Crystal record: FeCd2Al3Ga3 (P-62m)

FeCd2Al3Ga3 was modelled from FeZn2Al6 (P-62m) by replacing 50% of the Al by Ga in an ordered pattern, then replacing Zn by Cd.

How was it computed?
Structure relaxed by PBEsol in the program GPAW. Also run on that structure: MS-B86bl (VASP). Relaxed separately: the machine-learned potential MACE-MPA-0 and r2SCAN (VASP).

Computing times, on virtual CPUs of a shared Intel Xeon server
Method | k-points | One run
PBEsol (GPAW) | 5×5×10 | 2.6 min on 2 CPUs
MS-B86bl (VASP) | 5×5×10 | not given
r2SCAN (VASP) | 5×5×10 | not given
MACE-MPA-0 | n/a | under 1 s on 1 CPU
One run is the wall time to compute the 9-atom cell from scratch, at fixed geometry with those k-points, plus any analysis of its bands, orbitals and charges, which differs between methods.

MS-B86bl is a meta-GGA “made simple”, meant for molecules on metals. The density of states is a broadened average over interpolated bands, and can be 20% or more from the value at the Fermi level itself. The spins were started parallel, and another order may lie lower.

Where are the atoms?
The crystal is hexagonal (P-62m). Its primitive cell in JSON:
{"lattice_angstrom": [[-3.6515, 6.3245, 0.0], [-3.6515, -6.3245, 0.0], [0.0, 0.0, 3.3067]], "species": ["Ga", "Ga", "Ga", "Al", "Al", "Al", "Fe", "Cd", "Cd"], "fractional": [[0.3501, 0.0, 0.0], [0.6499, 0.6499, 0.0], [0.0, 0.3501, 0.0], [0.7542, 0.0, 0.5], [0.2458, 0.2458, 0.5], [0.0, 0.7542, 0.5], [0.0, 0.0, 0.0], [0.3333, 0.6667, 0.5], [0.6667, 0.3333, 0.5]]}

What does the calculation predict?
Formation energy (eV/atom): PBEsol gives −0.004, MACE-MPA-0 gives −0.011
Spin moment per atom (μB): PBEsol gives 0.05, MS-B86bl gives 0.13, r2SCAN gives 0.15
Volume per atom (Å³): PBEsol gives 16.97, MACE-MPA-0 gives 17.51
Density of states at E_F (states/eV per atom): PBEsol gives 0.52, MS-B86bl gives 0.52, r2SCAN gives 0.48

It has no band gap in PBEsol.

What is known of its stability?
At 0 K, MACE-MPA-0 finds it unstable against strain.